W3Ru3AlSi2 (P-62m)

This crystal was built from MoRuSi (P-62m; itself made from ZrRuSi by substitution) by replacing Mo by W, then replacing 33.3% of the Si by Al in an ordered pattern.

How was it computed?
The geometry is from PBE (VASP, 450 eV cutoff) under symmetry constraints. Values from the machine-learned potential PET-OMat-S follow a separate relaxation.

Computing times, on virtual CPUs of a shared server
Method | k-points | One run
PBE (VASP) | 6×6×8 | 2.1 min on 1 CPU
r2SCAN (VASP) | 6×6×8 | 3.9 min on 2 CPUs
PET-OMat-S | n/a | under 1 s on 1 CPU
One run is the wall time to compute the 9-atom cell from scratch, at fixed geometry with those k-points, plus any analysis of its bands, orbitals and charges, which differs between methods.

A machine-learned potential finds that this structure, once disturbed, distorts and gains at least 19 meV per atom. The density of states is a broadened average over interpolated bands, and can be 20% or more from the value at the Fermi level itself.

Where are the atoms?
data_W3Ru3AlSi2
_symmetry_space_group_name_H-M 'P-62m'
_symmetry_Int_Tables_number 189
_cell_length_a 6.15
_cell_length_b 6.15
_cell_length_c 3.999
_cell_angle_alpha 90
_cell_angle_beta 90
_cell_angle_gamma 120
loop_
_atom_site_label
_atom_site_fract_x
_atom_site_fract_y
_atom_site_fract_z
Al1 0 0 0.5
Si1 0.3333 0.6667 0
W1 0 0.5506 0.5
Ru1 0 0.2583 0

What does the calculation predict?
Property | PBE | PET-OMat-S
Volume per atom (Å³) | 14.55 | 14.45
Bulk modulus (GPa) | n/a | 236
Density of states within 0.4 eV of E_F (states/eV per atom) | 0.82 | n/a

It has no band gap in PBE, and the states at the Fermi level are mainly W d and Ru d.

What is known of its stability?
At 0 K, PET-OMat-S finds it unstable, with imaginary vibration in a supercell of 72 atoms (down to 59i cm⁻¹).